Relaxed structures: Pt2AgCuAl12

In Pt2AgCuAl12 at 20 GPa, every Ag atom was replaced by Ni or Au. Each began in the structure of Pt2AgCuAl12, and the atoms and the lattice relaxed at 20 GPa within its symmetry.

Pt2AgCuAl12 (P3m1), at 20 GPa, relaxed in r2SCAN (VASP):
{"group": "P3m1", "cell": {"a": 4.163, "c": 14.997}, "sites": [["Ag", "1c", "2/3", "1/3", 0.8592], ["Al", "1a", 0, 0, 0.1032], ["Al", "1a", 0, 0, 0.4026], ["Al", "1a", 0, 0, 0.591], ["Al", "1a", 0, 0, 0.9175], ["Al", "1b", "1/3", "2/3", 0.2933], ["Al", "1b", "1/3", "2/3", 0.4646], ["Al", "1b", "1/3", "2/3", 0.7939], ["Al", "1b", "1/3", "2/3", 0.9784], ["Al", "1c", "2/3", "1/3", 0.0327], ["Al", "1c", "2/3", "1/3", 0.2023], ["Al", "1c", "2/3", "1/3", 0.5288], ["Al", "1c", "2/3", "1/3", 0.6979], ["Cu", "1b", "1/3", "2/3", 0.1397], ["Pt", "1b", "1/3", "2/3", 0.6296], ["Pt", "1c", "2/3", "1/3", 0.3653]]}

Pt2AgCuAl12 (P3m1), at 20 GPa, relaxed in PBEsol (VASP):
{"group": "P3m1", "cell": {"a": 4.158, "c": 15.024}, "sites": [["Ag", "1c", "2/3", "1/3", 0.8591], ["Al", "1a", 0, 0, 0.1051], ["Al", "1a", 0, 0, 0.4011], ["Al", "1a", 0, 0, 0.5923], ["Al", "1a", 0, 0, 0.9156], ["Al", "1b", "1/3", "2/3", 0.2931], ["Al", "1b", "1/3", "2/3", 0.4643], ["Al", "1b", "1/3", "2/3", 0.7932], ["Al", "1b", "1/3", "2/3", 0.9782], ["Al", "1c", "2/3", "1/3", 0.033], ["Al", "1c", "2/3", "1/3", 0.2031], ["Al", "1c", "2/3", "1/3", 0.5291], ["Al", "1c", "2/3", "1/3", 0.6983], ["Cu", "1b", "1/3", "2/3", 0.1396], ["Pt", "1b", "1/3", "2/3", 0.6289], ["Pt", "1c", "2/3", "1/3", 0.366]]}

Pt2NiCuAl12 (P3m1), at 20 GPa, relaxed in r2SCAN (VASP):
{"group": "P3m1", "cell": {"a": 4.138, "c": 14.514}, "sites": [["Al", "1a", 0, 0, 0.0982], ["Al", "1a", 0, 0, 0.4035], ["Al", "1a", 0, 0, 0.597], ["Al", "1a", 0, 0, 0.9001], ["Al", "1b", "1/3", "2/3", 0.2901], ["Al", "1b", "1/3", "2/3", 0.4656], ["Al", "1b", "1/3", "2/3", 0.8012], ["Al", "1b", "1/3", "2/3", 0.9704], ["Al", "1c", "2/3", "1/3", 0.0274], ["Al", "1c", "2/3", "1/3", 0.1979], ["Al", "1c", "2/3", "1/3", 0.5352], ["Al", "1c", "2/3", "1/3", 0.7125], ["Cu", "1b", "1/3", "2/3", 0.1317], ["Ni", "1c", "2/3", "1/3", 0.8699], ["Pt", "1b", "1/3", "2/3", 0.6345], ["Pt", "1c", "2/3", "1/3", 0.365]]}

Pt2NiCuAl12 (P3m1), at 20 GPa, relaxed in PBEsol (VASP):
{"group": "P3m1", "cell": {"a": 4.138, "c": 14.516}, "sites": [["Al", "1a", 0, 0, 0.1007], ["Al", "1a", 0, 0, 0.4018], ["Al", "1a", 0, 0, 0.5986], ["Al", "1a", 0, 0, 0.8975], ["Al", "1b", "1/3", "2/3", 0.2895], ["Al", "1b", "1/3", "2/3", 0.4652], ["Al", "1b", "1/3", "2/3", 0.8005], ["Al", "1b", "1/3", "2/3", 0.9697], ["Al", "1c", "2/3", "1/3", 0.0281], ["Al", "1c", "2/3", "1/3", 0.1987], ["Al", "1c", "2/3", "1/3", 0.5356], ["Al", "1c", "2/3", "1/3", 0.713], ["Cu", "1b", "1/3", "2/3", 0.131], ["Ni", "1c", "2/3", "1/3", 0.8704], ["Pt", "1b", "1/3", "2/3", 0.634], ["Pt", "1c", "2/3", "1/3", 0.3656]]}

Pt2AuCuAl12 (P3m1), at 20 GPa, relaxed in r2SCAN (VASP):
{"group": "P3m1", "cell": {"a": 4.158, "c": 15.042}, "sites": [["Al", "1a", 0, 0, 0.102], ["Al", "1a", 0, 0, 0.4028], ["Al", "1a", 0, 0, 0.5909], ["Al", "1a", 0, 0, 0.9165], ["Al", "1b", "1/3", "2/3", 0.2941], ["Al", "1b", "1/3", "2/3", 0.4652], ["Al", "1b", "1/3", "2/3", 0.794], ["Al", "1b", "1/3", "2/3", 0.9815], ["Al", "1c", "2/3", "1/3", 0.0319], ["Al", "1c", "2/3", "1/3", 0.2025], ["Al", "1c", "2/3", "1/3", 0.5284], ["Al", "1c", "2/3", "1/3", 0.6966], ["Au", "1c", "2/3", "1/3", 0.8566], ["Cu", "1b", "1/3", "2/3", 0.1413], ["Pt", "1b", "1/3", "2/3", 0.6302], ["Pt", "1c", "2/3", "1/3", 0.3654]]}

Pt2AuCuAl12 (P3m1), at 20 GPa, relaxed in PBEsol (VASP):
{"group": "P3m1", "cell": {"a": 4.152, "c": 15.096}, "sites": [["Al", "1a", 0, 0, 0.1039], ["Al", "1a", 0, 0, 0.4013], ["Al", "1a", 0, 0, 0.5921], ["Al", "1a", 0, 0, 0.9148], ["Al", "1b", "1/3", "2/3", 0.2942], ["Al", "1b", "1/3", "2/3", 0.4649], ["Al", "1b", "1/3", "2/3", 0.7929], ["Al", "1b", "1/3", "2/3", 0.9816], ["Al", "1c", "2/3", "1/3", 0.0321], ["Al", "1c", "2/3", "1/3", 0.2035], ["Al", "1c", "2/3", "1/3", 0.5286], ["Al", "1c", "2/3", "1/3", 0.6967], ["Au", "1c", "2/3", "1/3", 0.8562], ["Cu", "1b", "1/3", "2/3", 0.1418], ["Pt", "1b", "1/3", "2/3", 0.6292], ["Pt", "1c", "2/3", "1/3", 0.3662]]}
